Nb4NiAs (P4/mcc)

The starting structure is a calculated one from the Alexandria database (agm003756977).

Our DFT code relaxed the cell in r2SCAN, with our DFT code's soft PAW datasets, plane waves to 500 eV, Gaussian smearing of 0.1 eV. That geometry also served for the hybrid HSE06 (our DFT code). A copy was also relaxed with PBEsol (our DFT code) and the machine-learned potential MACE-MPA-0.

Computing times, on virtual CPUs of a shared AMD EPYC server
Method | k-points | One run
r2SCAN (our DFT code) | 5×5×6 | 64 s on 1 CPU
r2SCAN (VASP) | 5×5×6 | not given
PBEsol (our DFT code) | 5×5×6 | 33 s on 1 CPU
mTASK (VASP) | 5×5×6 | not given
r2SCAN (our DFT code, second run) | 5×5×6 | 35 s on 1 CPU
HSE06 (our DFT code) | 5×5×6 | 49 s on 6 CPUs
MACE-MPA-0 | n/a | under 1 s on 1 CPU
PBEsol+DMFT (w2dynamics) | 8×6×6 | not given
One run is the wall time to compute the 12-atom cell from scratch, at fixed geometry with those k-points, plus any analysis of its bands, orbitals and charges, which differs between methods. DMFT's k-points and times are for primitive cells, which can have fewer atoms, and one run covers its bands and all the iterations of its loop.

The properties listed below are for a state with no moment on Ni. HSE06 tends to make a metal's bands too wide and its moments too large, so a GGA is often nearer to measurement. The density of states is a broadened average over interpolated bands, and can be 20% or more from the value at the Fermi level itself.

{"space_group": "P4/mcc (No. 124)", "abc_angstrom": [6.228, 6.228, 5.046], "angles": [90, 90, 90], "sites": [["Ni", "2a", 0, 0, 0.25], ["As", "2c", 0.5, 0.5, 0.25], ["Nb", "8m", 0.1515, 0.3324, 0]]}

At 0 K, PBEsol finds no imaginary vibration at the zone centre.

Property | r2SCAN | HSE06 | PBEsol | MACE-MPA-0
Formation energy (eV/atom) | −0.336 | n/a | −0.328 | −0.312
Volume per atom (Å³) | 16.31 | n/a | 15.95 | 16.48
Bulk modulus (GPa) | n/a | n/a | 201 | 194
Density of states within 0.4 eV of E_F (states/eV per atom) | 0.80 | 0.58 | 0.87 | n/a
Shear modulus (GPa) | n/a | n/a | 98 | 66
Debye temperature from elasticity (K) | n/a | n/a | 441 | 367
Highest phonon at Γ (cm⁻¹) | n/a | n/a | 324 | 231

It has no band gap in r2SCAN, and the states at the Fermi level are mainly Nb d. It has none in HSE06 either. Dynamical mean-field theory (PBEsol+DMFT in w2dynamics; U = 3 eV and J = 0.48 eV on Nb d; U = 8.5 eV and J = 0.93 eV on Ni d; a static U of 2 eV on As p) describes the paramagnet at 600 K. Such results depend on U and J, and some true Mott insulators stay metals. The paramagnet is a Fermi liquid. It has a mass enhancement of 1.2 and no large unscreened d moment.